Crystal record: CoRuNiAl (P4/nmm)

CoRuNiAl was derived from Ru2NiAl (I4/mmm; itself made from Co2NiAl by substitution) by making a 1 + 1 superlattice of Ru and Co (001) planes.

Method
The geometry is from PBEsol (VASP, 450 eV cutoff) under symmetry constraints. Single-point runs followed with r2SCAN+SOC (VASP) and r2SCAN (GPAW). Values from the machine-learned potential SevenNet-0 follow a separate relaxation.

Computing times, on virtual CPUs of a shared Intel Xeon server
Method | k-points | One run
PBEsol (VASP) | 9×9×7 | not given
r2SCAN (GPAW) | 9×9×7 | 8.6 min on 8 CPUs
TM (VASP) | 9×9×7 | not given
r2SCAN+SOC (VASP) | 9×9×7 | not given
SevenNet-0 | n/a | under 1 s on 1 CPU
PBEsol+DMFT (w2dynamics) | 8×8×6 | not given
One run is the wall time to compute the 8-atom cell from scratch, at fixed geometry with those k-points, plus any analysis of its bands, orbitals and charges, which differs between methods. DMFT's k-points and times are for primitive cells, which can have fewer atoms, and one run covers its bands and all the iterations of its loop.

A machine-learned potential finds that this structure, once disturbed, distorts and gains at least 29 meV per atom. The density of states is a broadened average over interpolated bands, and can be 20% or more from the value at the Fermi level itself. Bulk CoRuNiAl (1 + 1 superlattice) was computed with parallel spins. At its relaxed geometry under PBEsol, one antiparallel start ends within 15 meV per magnetic atom, so the true order is left open.

Structure
The crystal is tetragonal (P4/nmm). Its primitive cell in POSCAR format:
CoRuNiAl
1.0
4.0693 0 0
0 4.0693 0
0 0 5.692
Al Ni Co Ru
2 2 2 2
Direct
0 0 0.0178
0.5 0.5 0.4822
0.5 0.5 0.0144
0 0 0.4856
0 0.5 0.25
0.5 0 0.25
0.5 0 0.75
0 0.5 0.75

Properties
Property | PBEsol | r2SCAN+SOC | SevenNet-0 | r2SCAN
Formation energy (eV/atom) | −0.177 | n/a | −0.249 | n/a
Spin moment per atom (μB) | 0.40 | 0.57 | n/a | 0.57
Volume per atom (Å³) | 11.78 | n/a | 12.27 | n/a
Density of states within 0.4 eV of E_F (states/eV per atom) | 1.18 | 0.85 | n/a | 0.86

It has no band gap in PBEsol, and the states at the Fermi level are mainly Ru d, Co d and Ni d. Dynamical mean-field theory (PBEsol+DMFT in w2dynamics; U = 7.3 eV and J = 0.88 eV on Co d; U = 8.5 eV and J = 0.93 eV on Ni d; U = 4.7 eV and J = 0.62 eV on Ru d) describes the paramagnet at 600 K. Such results depend on U and J. The paramagnet is a Fermi liquid. It has a mass enhancement of 1.7 and no large unscreened d moment.

Stability
At 0 K, SevenNet-0 finds it unstable, with imaginary vibration at the zone centre (down to 61i cm⁻¹).